Relaxed structures: Ba2CaB2S6

In Ba2CaB2S6, one S atom in 18 (site 1 of 2) was replaced by P or Se. All runs used one cell of 33 atoms, in which the atoms and the lattice relaxed.

Ba2CaB2S6 (C2/m), relaxed in r2SCAN (VASP):
{"group": "C2/m", "cell": {"a": 11.56, "b": 6.581, "c": 8.012, "beta": 119.33}, "sites": [["B", "4i", 0.0472, 0.5, 0.7498], ["Ba", "4i", 0.2085, 0, 0.7061], ["Ca", "2a", 0, 0, 0], ["S", "4i", 0.225, 0.5, 0.8445], ["S", "8j", 0.0444, 0.2625, 0.2988]]}

P substituting for S (site 1 of 2) in Ba2CaB2S6 (C2/m), 1 in 18, spin-polarized, relaxed in r2SCAN (VASP):
33
Lattice="-3.8949 0 7.0163 7.6533 0 7.0719 -5.7741 9.8906 -0.0278" pbc="T T T"
B -1.517 3.304 1.735
S -0.614 1.749 2.007
S -0.678 4.874 2.13
Ba -3.564 6.496 2.124
Ba -0.311 0 4.814
S -3.239 1.738 4.845
S -3.245 8.32 4.927
S 2.529 1.571 4.955
S -3.259 4.861 4.986
Ba -0.35 6.608 4.988
B 3.387 0 5.291
B -2.392 3.286 5.284
S 5.064 0 5.974
S -0.731 3.266 6.002
S -6.505 6.625 5.974
Ca -3.924 6.63 7.049
Ca 1.85 3.261 7.077
P -1.214 0 7.962
S -1.327 6.591 8.129
S 4.447 3.3 8.156
B 0.425 0 8.793
B 0.363 6.586 8.779
Ba 4.097 0 9.105
S 1.266 8.142 9.051
S 1.245 1.585 9.203
Ba -1.685 3.394 9.168
S 1.201 5.017 9.174
S -4.529 8.306 9.175
S -1.36 8.153 11.889
Ba 1.529 3.283 12.032
S -1.38 5.029 12.031
B -0.513 6.605 12.328
Ca 3.762 0 14.001

P substituting for S (site 1 of 2) in Ba2CaB2S6 (C2/m), 1 in 18, spin-polarized, relaxed in PBEsol (GPAW):
33
Lattice="-3.838 0 6.9368 7.5734 0 7.0096 -5.7057 9.766 -0.0364" pbc="T T T"
B -1.494 3.263 1.726
S -0.599 1.704 1.998
S -0.661 4.83 2.134
Ba -3.519 6.427 2.093
Ba -0.3 0 4.765
S -3.202 1.698 4.752
S -3.204 8.194 4.849
S 2.501 1.572 4.885
S -3.214 4.821 4.916
Ba -0.337 6.521 4.946
B 3.354 0 5.224
B -2.359 3.24 5.213
S 5.029 0 5.913
S -6.412 6.561 5.916
S -0.706 3.205 5.952
Ca 1.838 3.216 7.012
Ca -3.867 6.55 6.976
P -1.195 0 7.861
S -1.313 6.502 8.039
S 4.393 3.264 8.075
B 0.434 0 8.715
B 0.374 6.503 8.699
Ba 4.066 0 8.998
S 1.269 8.062 8.971
S 1.247 1.585 9.139
Ba -1.651 3.339 9.066
S 1.207 4.936 9.107
S -4.459 8.182 9.103
S -1.334 8.068 11.725
Ba 1.53 3.245 11.919
S -1.346 4.945 11.89
B -0.491 6.526 12.186
Ca 3.749 0 13.851

Se substituting for S (site 1 of 2) in Ba2CaB2S6 (C2/m), 1 in 18, relaxed in r2SCAN (VASP):
33
Lattice="-3.9256 0 6.9925 7.6777 0 7.029 -5.8016 9.8821 -0.0183" pbc="T T T"
B -1.542 3.3 1.735
S -0.664 1.74 2.056
S -0.678 4.864 2.09
Ba -3.587 6.559 2.058
Ba -0.35 0 4.893
S 2.526 1.566 4.921
S -3.261 1.736 4.887
S -3.267 4.859 4.923
S -3.275 8.316 4.903
Ba -0.353 6.576 4.953
B -2.393 3.294 5.249
B 3.387 0 5.26
S 5.072 0 5.924
S -0.707 3.295 5.908
S -6.508 6.587 5.89
Ca 7.621 0 6.978
Ca 1.867 3.286 7.015
Ca -3.934 6.596 6.996
Se -1.372 0 8.12
S 4.451 3.302 8.101
S -1.351 6.58 8.083
B 0.334 6.582 8.746
B 0.455 0 8.814
Ba 4.127 0 9.078
S 1.283 1.573 9.141
Ba -1.711 3.323 9.068
S 1.198 5.018 9.101
S 1.212 8.142 9.067
S -4.519 8.309 9.123
S -1.391 5.023 11.934
S -1.385 8.146 11.897
Ba 1.523 3.306 11.964
B -0.517 6.588 12.26

Se substituting for S (site 1 of 2) in Ba2CaB2S6 (C2/m), 1 in 18, relaxed in PBEsol (GPAW):
33
Lattice="-3.873 0 6.9044 7.6006 0 6.9548 -5.7368 9.7683 -0.0252" pbc="T T T"
B -1.521 3.261 1.726
Ba -3.544 6.481 2.022
S -0.645 1.701 2.053
S -0.662 4.825 2.088
Ba -0.34 0 4.841
S 2.498 1.568 4.838
S -3.223 1.698 4.8
S -3.229 4.821 4.84
S -3.239 8.201 4.813
Ba -0.342 6.499 4.901
B 3.352 0 5.183
B -2.36 3.256 5.171
S -0.677 3.256 5.841
S -6.414 6.513 5.816
S 5.033 0 5.858
Ca 7.541 0 6.9
Ca 1.855 3.245 6.935
Ca -3.882 6.523 6.909
Se -1.362 0 8.026
S 4.398 3.261 8.009
S -1.339 6.507 7.984
B 0.46 0 8.724
B 0.343 6.508 8.656
Ba 4.092 0 8.967
Ba -1.681 3.287 8.952
S 1.201 4.943 9.017
S 1.218 8.067 8.983
S -4.453 8.194 9.033
S 1.284 1.574 9.058
S -1.359 8.07 11.729
Ba 1.521 3.269 11.831
S -1.365 4.947 11.77
B -0.496 6.513 12.1
